Relaxed structures: GaSb

In GaSb, a fraction x of the Sb atoms was replaced by Bi. Every composition used one cell of 8 atoms with 4 of these sites, and the atoms and the lattice relaxed.

Ga4BiSb3 (P-43m), relaxed in LDA (GPAW):
{"group": "P-43m", "cell": {"a": 6.099}, "sites": [["Bi", "1b", 0.5, 0.5, 0.5], ["Ga", "4e", 0.2465, 0.2465, 0.2465], ["Sb", "3d", 0, 0, 0.5]]}

Ga4BiSb3 (P-43m), relaxed in mBEEF (VASP):
{"group": "P-43m", "cell": {"a": 6.197}, "sites": [["Bi", "1b", 0.5, 0.5, 0.5], ["Ga", "4e", 0.2443, 0.2443, 0.2443], ["Sb", "3d", 0, 0, 0.5]]}

Ga4Bi3Sb (P-43m), relaxed in mBEEF (VASP):
{"group": "P-43m", "cell": {"a": 6.299}, "sites": [["Bi", "3c", 0, 0.5, 0.5], ["Ga", "4e", 0.2435, 0.2435, 0.7565], ["Sb", "1a", 0, 0, 0]]}

GaBi (F-43m), relaxed in mBEEF (VASP):
{"group": "F-43m", "cell": {"a": 6.346}, "sites": [["Bi", "4c", 0.25, 0.25, 0.25], ["Ga", "4a", 0, 0, 0]]}
